Relaxed structures: HfZrS4

Sheets with different numbers of (100) layers were taken from layered HfZrS4, stacked as in the bulk. Indices refer to the conventional cell of the ordered crystal (P2/m). On the hexagonal axes of the simpler crystal in which Zr and Hf aren't told apart, (100) is of the type {0001}. Each sheet stands free in vacuum, and its atoms and in-plane lattice relaxed.

HfZrS4 (P2/m), relaxed in LDA (SIESTA):
{"group": "P2/m", "cell": {"a": 5.627, "b": 3.576, "c": 6.19, "beta": 90.06}, "sites": [["Hf", "1f", 0, 0.5, 0.5], ["S", "2m", 0.2574, 0, 0.6638], ["S", "2n", 0.2587, 0.5, 0.17], ["Zr", "1a", 0, 0, 0]]}

A sheet of HfZrS4 (P2/m), 1 layer, relaxed in PBE+D3(BJ) (GPAW):
6
Lattice="3.6317 0 0 0 6.2855 0 0 0 15.9215" pbc="T T F"
S 0 2.107 6.503
S 1.816 5.227 6.502
Zr 0 0 7.961
Hf 1.816 3.143 7.961
S 1.816 1.059 9.42
S 0 4.178 9.418

A sheet of HfZrS4 (P2/m), 1 layer, relaxed in LDA (SIESTA):
6
Lattice="3.5818 0 0 0 6.2007 0 0 0 15.9215" pbc="T T F"
S 0 2.086 6.519
S 1.791 5.148 6.513
Zr 0 0 7.961
Hf 1.791 3.1 7.961
S 1.791 1.052 9.409
S 0 4.115 9.403

A sheet of HfZrS4 (P2/m), 2 layers, relaxed in PBE+D3(BJ) (GPAW):
12
Lattice="3.6256 0 0 0 6.2748 0 0 0 21.6567" pbc="T T F"
S 0 2.103 6.485
S 1.813 5.22 6.485
Zr 0 0 7.949
Hf 1.813 3.138 7.942
S 1.813 1.058 9.405
S 0 4.171 9.401
S 0 2.102 12.256
S 1.813 5.214 12.251
Hf 1.813 3.134 13.715
Zr 0 6.273 13.707
S 1.813 1.053 15.172
S 0 4.17 15.171

A sheet of HfZrS4 (P2/m), 2 layers, relaxed in LDA (SIESTA):
12
Lattice="3.5785 0 0 0 6.1945 0 0 0 21.6567" pbc="T T F"
S 0 2.084 6.574
S 1.789 5.144 6.568
Zr 0 -0.001 8.019
Hf 1.789 3.097 8.015
S 1.789 1.052 9.473
S 0 4.11 9.465
S 0 2.082 12.192
S 1.789 5.14 12.184
Hf 1.789 3.095 13.642
Zr 0 6.193 13.638
S 1.789 1.048 15.088
S 0 4.109 15.083
